Relaxed structures: LaCu2

Biaxial strain was applied to LaCu2 in the (11-20) plane. Positive strain is tensile. The atoms and the rest of the lattice relaxed, so that the only stress is the imposed one.

LaCu2 (P6/mmm), -0.5% biaxial strain in the (11-20) plane, relaxed in PBEsol (VASP):
{"group": "Cmmm", "cell": {"a": 4.302, "b": 7.374, "c": 3.723}, "sites": [["Cu", "4j", 0, 0.3329, 0.5], ["La", "2a", 0, 0, 0]]}

LaCu2 (P6/mmm), -1% biaxial strain in the (11-20) plane, relaxed in PBEsol (VASP):
{"group": "Cmmm", "cell": {"a": 4.324, "b": 7.337, "c": 3.705}, "sites": [["Cu", "4j", 0, 0.3324, 0.5], ["La", "2a", 0, 0, 0]]}

LaCu2 (P6/mmm), -1.5% biaxial strain in the (11-20) plane, relaxed in PBEsol (VASP):
{"group": "Cmmm", "cell": {"a": 4.346, "b": 7.3, "c": 3.686}, "sites": [["Cu", "4j", 0, 0.332, 0.5], ["La", "2a", 0, 0, 0]]}

LaCu2 (P6/mmm), -1.5% biaxial strain in the (11-20) plane, other dimensions held, relaxed in PBEsol (VASP):
{"group": "Cmmm", "cell": {"a": 4.279, "b": 7.3, "c": 3.686}, "sites": [["Cu", "4j", 0, 0.3326, 0.5], ["La", "2a", 0, 0, 0]]}
